Computed properties of Ta3RuN4 (P-3m1)

This crystal was modelled from Mo3RuN4 (P-3m1; itself made from MoN by substitution) by replacing Mo by Ta.

How was it computed?
Structure relaxed by PBEsol in our DFT code. Relaxed separately: the hybrid HSE06 (our DFT code).

Computing times, on virtual CPUs of a shared Intel Xeon server
Method | k-points | One run
PBEsol (our DFT code) | 15×15×3 | 45 s on 1 CPU
r2SCAN (our DFT code) | 15×15×3 | 60 s on 1 CPU
r2SCAN-L (VASP) | 15×15×3 | not given
HSE06 (our DFT code) | 12×12×3 | 60 s on 4 CPUs
One run is the wall time to compute the 8-atom cell from scratch, at fixed geometry with those k-points, plus any analysis of its bands, orbitals and charges, which differs between methods.

The resistivity is only the part that phonons cause in a perfect, ordered crystal, by the Boltzmann equation with harmonic phonons and no thermal expansion. In tests, half of 74 compounds measured 1.1 to 2 times r2SCAN's value, or 1.2 to 2.1 times PBEsol's, in part from their defects. A quarter measured more, carbides often several times as much, and a few about a third less than was computed. Spin-orbit coupling is left out, and can matter with Ta: in tests with Ta, W, Re, Ir and Pt, leaving it out put the resistivity 4 to 36% low. With a mean free path under about 3 nm a real metal's resistivity begins to saturate. That is left out, and may be why PBEsol puts titanium's and vanadium's about 25% high. The mean over directions is the inverse of the mean conductivity, and is near a polycrystal's value. HSE06 tends to make a metal's bands too wide and its moments too large, so a GGA is often nearer to measurement.

What does the calculation predict?
Property | PBEsol | HSE06
Formation energy (eV/atom) | −0.788 | −0.702
Volume per atom (Å³) | 10.39 | 10.44
Resistivity from phonons at 300 K (mean over directions), in μΩ cm | 67.8 | n/a
Bulk modulus (GPa) | 347 | n/a

It has no band gap in PBEsol, and the states at the Fermi level are mainly Ru d and Ta d. It has none in HSE06 either. LDA in the program Quantum ESPRESSO disagrees on the formation energy, giving −1.027 eV/atom.

What is known of its stability?
At 0 K, PBEsol finds no imaginary vibration in a supercell of 400 atoms.

Where are the atoms?
The crystal is trigonal (P-3m1). Its primitive cell in fractional coordinates:
a, b, c = 2.919, 2.919, 11.267 Å; α, β, γ = 90°, 90°, 120°
N 0.3333 0.6667 0.3684
N 0.6667 0.3333 0.6316
N 0.6667 0.3333 0.8766
N 0.3333 0.6667 0.1234
Ta 0 0 0.2423
Ta 0 0 0.7577
Ta 0 0 0.5
Ru 0 0 0